NaLiZnTiO4 (I-4)

This crystal was modelled from Na2CdTiO4 (I-4) by replacing 50% of the Na by Li in an ordered pattern, then replacing Cd by Zn.

Method
Our DFT code relaxed the cell in HSE06, with our DFT code's soft PAW datasets, plane waves to 420 eV, Gaussian smearing of 0.02 eV, and energies, forces and stresses corrected to twice the k-points along each axis by r2SCAN's change. That geometry also served for PBEsol+SOC (VASP). A copy was also relaxed with r2SCAN (our DFT code).

Computing times, on virtual CPUs of a shared AMD EPYC server
Method | k-points | One run
HSE06 (our DFT code) | 5×5×5 | 98 s on 1 CPU
r2SCAN (our DFT code) | 8×8×8 | 63 s on 1 CPU
PBEsol+SOC (VASP) | 8×8×8 | not given
r2SCAN+rVV10 (our DFT code) | 8×8×8 | 34 s on 1 CPU
OFR2 (VASP) | 8×8×8 | not given
PBEsol+DMFT (w2dynamics) | 8×8×8 | not given
One run is the wall time to compute the 8-atom cell from scratch, at fixed geometry with those k-points, plus any analysis of its bands, orbitals and charges, which differs between methods. Semilocal runs correct the energies, forces and stresses of HSE06 (our DFT code) for a coarse k-mesh, and a single run's time leaves them out. DMFT's k-points and times are for primitive cells, which can have fewer atoms, and one run covers its bands and all the iterations of its loop.

Structure
The crystal is tetragonal (I-4). Its primitive cell in JSON:
{"lattice_angstrom": [[2.4606, -2.4606, 4.0813], [-2.4606, 2.4606, 4.0813], [-2.4606, -2.4606, -4.0813]], "species": ["O", "O", "O", "O", "Li", "Na", "Ti", "Zn"], "fractional": [[0.4151, 0.9028, 0.0769], [0.0972, 0.1741, 0.5123], [0.8259, 0.3382, 0.9231], [0.6618, 0.5849, 0.4877], [0.0, 0.0, 0.0], [0.25, 0.75, 0.5], [0.75, 0.25, 0.5], [0.5, 0.5, 0.0]]}

Na has 4 O at 2.27 Å; Li has 4 O at 2.05 Å; Ti has 4 O at 1.81 Å.

Properties
Method | Band gap (eV) | Formation energy (eV/atom) | Volume per atom (Å³) | Harmonic-mean electron mass (m_e)
HSE06 | 5.36 | −2.335 | 12.36 | n/a
r2SCAN | 4.25 | −2.437 | 12.18 | 0.768
PBEsol+SOC | 3.59 | n/a | n/a | n/a

In HSE06 the gap is indirect. Dynamical mean-field theory (PBEsol+DMFT in w2dynamics; U = 4.6 eV and J = 0.57 eV on Ti d; a static U of 8 eV on O p) describes the paramagnet at 600 K. Such results depend on U and J, and a gap is typically 0.6 eV off. The paramagnet is an insulator, whose states are 2% Ti d just below the gap and 82% just above. It has a gap of about 5.3 eV and no large unscreened d moment.

Stability
At 0 K, HSE06 finds no imaginary vibration at the zone centre.